Relaxed structures: Zr2Sn2S7Se

The amount of Br in Zr2Sn2S7Se was varied, by putting it in place of one S atom (site 5 of 7) in cells of 48 and 12 atoms. In each cell the atoms and the lattice relaxed.

Br substituting for S (site 5 of 7) in Zr2Sn2S7Se (P3m1), 3.57% Br, spin-polarized, relaxed in r2SCAN+D3(BJ):
{"group": "P3m1", "cell": {"a": 7.372, "c": 23.817}, "sites": [["Br", "1a", 0, 0, 0.4288], ["S", "1a", 0, 0, 0.1897], ["S", "1a", 0, 0, 0.6836], ["S", "1a", 0, 0, 0.9427], ["S", "1c", "2/3", "1/3", 0.0648], ["S", "1c", "2/3", "1/3", 0.3104], ["S", "1c", "2/3", "1/3", 0.5633], ["S", "3d", 0.0005, 0.5003, 0.6836], ["S", "3d", 0.1648, 0.3296, 0.5594], ["S", "3d", 0.1667, 0.3333, 0.0648], ["S", "3d", 0.1673, 0.3346, 0.31], ["S", "3d", 0.5, 0, 0.9427], ["S", "3d", 0.5003, 0.0006, 0.1895], ["S", "3d", 0.5014, 0.0028, 0.4393], ["Se", "1c", "2/3", "1/3", 0.8125], ["Se", "3d", 0.1666, 0.3332, 0.8126], ["Sn", "1b", "1/3", "2/3", 0.0038], ["Sn", "1b", "1/3", "2/3", 0.7452], ["Sn", "3d", 0.3332, 0.1666, 0.745], ["Sn", "3d", 0.3333, 0.1667, 0.0038], ["Zr", "1b", "1/3", "2/3", 0.2492], ["Zr", "1b", "1/3", "2/3", 0.4998], ["Zr", "3d", 0.3336, 0.1668, 0.2498], ["Zr", "3d", 0.3452, 0.1726, 0.5015]]}

Br substituting for S (site 5 of 7) in Zr2Sn2S7Se (P3m1), 3.57% Br, spin-polarized, relaxed in rVV10:
{"group": "P3m1", "cell": {"a": 7.488, "c": 23.624}, "sites": [["Br", "1a", 0, 0, 0.4274], ["S", "1a", 0, 0, 0.1889], ["S", "1a", 0, 0, 0.6817], ["S", "1a", 0, 0, 0.9404], ["S", "1c", "2/3", "1/3", 0.0666], ["S", "1c", "2/3", "1/3", 0.311], ["S", "1c", "2/3", "1/3", 0.5642], ["S", "3d", 0.0008, 0.5004, 0.6818], ["S", "3d", 0.1646, 0.3293, 0.5598], ["S", "3d", 0.1666, 0.3332, 0.0666], ["S", "3d", 0.1674, 0.3347, 0.3106], ["S", "3d", 0.5001, 0.0001, 0.9404], ["S", "3d", 0.5003, 0.0006, 0.1886], ["S", "3d", 0.5014, 0.0028, 0.4385], ["Se", "1c", "2/3", "1/3", 0.8154], ["Se", "3d", 0.1666, 0.3333, 0.8155], ["Sn", "1b", "1/3", "2/3", 0.0036], ["Sn", "1b", "1/3", "2/3", 0.7456], ["Sn", "3d", 0.3332, 0.1666, 0.7453], ["Sn", "3d", 0.3333, 0.1667, 0.0036], ["Zr", "1b", "1/3", "2/3", 0.249], ["Zr", "1b", "1/3", "2/3", 0.4997], ["Zr", "3d", 0.3337, 0.1668, 0.2496], ["Zr", "3d", 0.346, 0.173, 0.5016]]}

Br substituting for S (site 5 of 7) in Zr2Sn2S7Se (P3m1), 14.3% Br, relaxed in r2SCAN+D3(BJ):
12
Lattice="1.8381 -3.1836 0 -3.6761 0 0 0 0 -24.0658" pbc="T T T"
S 0 -2.122 -22.687
Se 0 0 -19.579
Sn -1.838 -1.061 -17.965
S 0 -2.122 -16.498
S 0 0 -13.595
Zr -1.838 -1.061 -12.204
Br 0 -2.122 -10.397
S 0 0 -7.393
Zr -1.838 -1.061 -5.93
S 0 -2.122 -4.498
S 0 0 -1.536
Sn -1.838 -1.061 -0.08

Br substituting for S (site 5 of 7) in Zr2Sn2S7Se (P3m1), 14.3% Br, relaxed in rVV10:
12
Lattice="1.8686 -3.2365 0 -3.7372 0 0 0 0 -23.8736" pbc="T T T"
S 0 -2.158 -22.45
Se 0 0 -19.492
Sn -1.869 -1.079 -17.832
S 0 -2.158 -16.327
S 0 0 -13.507
Zr -1.869 -1.079 -12.114
Br 0 -2.158 -10.285
S 0 0 -7.345
Zr -1.869 -1.079 -5.876
S 0 -2.158 -4.441
S 0 0 -1.564
Sn -1.869 -1.079 -0.072
